Tetragonal IrSnPb from first principles

This crystal was modelled from IrSn2 (Fm-3m) by making a 2 + 2 superlattice of Sn and Pb (001) planes.

VASP relaxed the cell in r2SCAN, with PBE PAW potentials (Sn_d, Ir, Pb_d), a 450 eV cutoff, Gaussian smearing of 0.1 eV. A copy was also relaxed with the machine-learned potential PET-OMAD-S and mBEEF (VASP).

Computing times, on virtual CPUs of a shared AMD EPYC server
Method | k-points | One run
r2SCAN (VASP) | 7×7×3 | 3.6 min on 2 CPUs
rSCAN (VASP) | 7×7×3 | 4.4 min on 1 CPU
mBEEF (VASP) | 7×7×3 | 3.9 min on 2 CPUs
PET-OMAD-S | n/a | under 1 s on 1 CPU
One run is the wall time to compute the 12-atom cell from scratch, at fixed geometry with those k-points, plus any analysis of its bands, orbitals and charges, which differs between methods.

Optical values are for the mean permittivity over polarisations, from direct transitions, broadened by 0.1 eV or more, and lack excitons, local fields and phonons. They have a k-mesh of their own (10×10×4), which can leave them a few per cent off. Free electrons have Gaussian fillings of 0.2 eV here, and an assumed damping of 0.1 eV. In tests on known metals, the reflectance of orange or red light was typically 5 points off, but up to 30 in coloured ones such as copper and gold. In tests on known crystals, the index and extinction at 193 nm were typically 0.1 off, and at times 0.6. mBEEF is a meta-GGA that was fitted to molecules, solids and adsorption together. The density of states is a broadened average over interpolated bands, and can be 20% or more from the value at the Fermi level itself. The k-mesh alone can make changes of about 3% in the density of states, so its trend here is hardly resolved.

The crystal is tetragonal (P4/mmm). Its primitive cell in POSCAR format:
IrSnPb
1.0
4.6028 0 0
0 4.6028 0
0 0 13.0307
Pb Sn Ir
4 4 4
Direct
0.5 0 0.1194
0 0.5 0.3806
0 0.5 0.1194
0.5 0 0.3806
0.5 0 0.631
0 0.5 0.869
0 0.5 0.631
0.5 0 0.869
0 0 0.9812
0 0 0.5188
0.5 0.5 0.25
0.5 0.5 0.75

At 0 K, PET-OMAD-S finds no imaginary vibration in a supercell of 48 atoms.

Formation energy (eV/atom): r2SCAN gives −0.114, PET-OMAD-S gives −0.063, mBEEF gives −0.137
Volume per atom (Å³): r2SCAN gives 23.01, PET-OMAD-S gives 22.59, mBEEF gives 22.30
Reflectance at 589 nm (%): r2SCAN gives 62.1, mBEEF gives 61.9
Refractive index at 589 nm: r2SCAN gives 2.67, mBEEF gives 2.66
Extinction coefficient at 193 nm: r2SCAN gives 2.33, mBEEF gives 2.47
Bulk modulus (GPa): PET-OMAD-S gives 102
Density of states within 0.4 eV of E_F (states/eV per atom): r2SCAN gives 0.43, mBEEF gives 0.42

It has no band gap in r2SCAN.